Crystal record: Sn3HfZr2O9 (Cmmm)

Sn3HfZr2O9 was modelled from Pb3HfZr2O9 (Cmmm; itself made from PbZrO3 by substitution) by replacing Pb by Sn.

Method
The geometry is from PBEsol (GPAW, 800 eV cutoff) under symmetry constraints. Single-point runs followed with the hybrid HSE06@PBE (GPAW) and LDA (VASP). Values from the machine-learned potential SevenNet-l3i5 follow a separate relaxation.

Computing times, on virtual CPUs of a shared server
Method | k-points | One run
PBEsol (GPAW) | 4×4×6 | 6.9 min on 8 CPUs
LDA (VASP) | 4×4×6 | not given
HSE06@PBE (GPAW) | 3×3×3 | 8 min on 8 CPUs
SevenNet-l3i5 | n/a | 1 s on 1 CPU
One run is the wall time to compute the 15-atom cell from scratch, at fixed geometry with those k-points, plus any analysis of its bands, orbitals and charges, which differs between methods.

A machine-learned potential finds that this structure, once disturbed, distorts and gains at least 122 meV per atom.

Structure
The crystal is orthorhombic (Cmmm). Its primitive cell in POSCAR format:
Sn3HfZr2O9
1.0
2.9254 -8.8051 0
2.9254 8.8051 0
0 0 4.0763
O Zr Hf Sn
9 2 1 3
Direct
0 0 0.5
0.3242 0.1544 0
0.1544 0.3242 0
0.3523 0.6477 0.5
0.6758 0.8456 0
0.5 0 0
0.6477 0.3523 0.5
0 0.5 0
0.8456 0.6758 0
0.3296 0.6704 0
0.6704 0.3296 0
0 0 0
0.5 0.5 0.5
0.8535 0.1465 0.5
0.1465 0.8535 0.5

Zr has 6 O at 2.03 to 2.14 Å.

Properties
Property | Method and value
Band gap (eV) | PBEsol gives 1.65, HSE06@PBE gives 2.66, LDA gives 1.67
Formation energy (eV/atom) | PBEsol gives −2.413, SevenNet-l3i5 gives −2.334
Volume per atom (Å³) | PBEsol gives 14.00, SevenNet-l3i5 gives 14.64
Harmonic-mean electron mass (m_e) | LDA gives 0.264

In PBEsol the gap is direct; the valence edge is mainly O p and Sn s; the conduction edge is mainly Sn p.

Stability
At 0 K, SevenNet-l3i5 finds it unstable, with imaginary vibration at the zone centre (down to 166i cm⁻¹).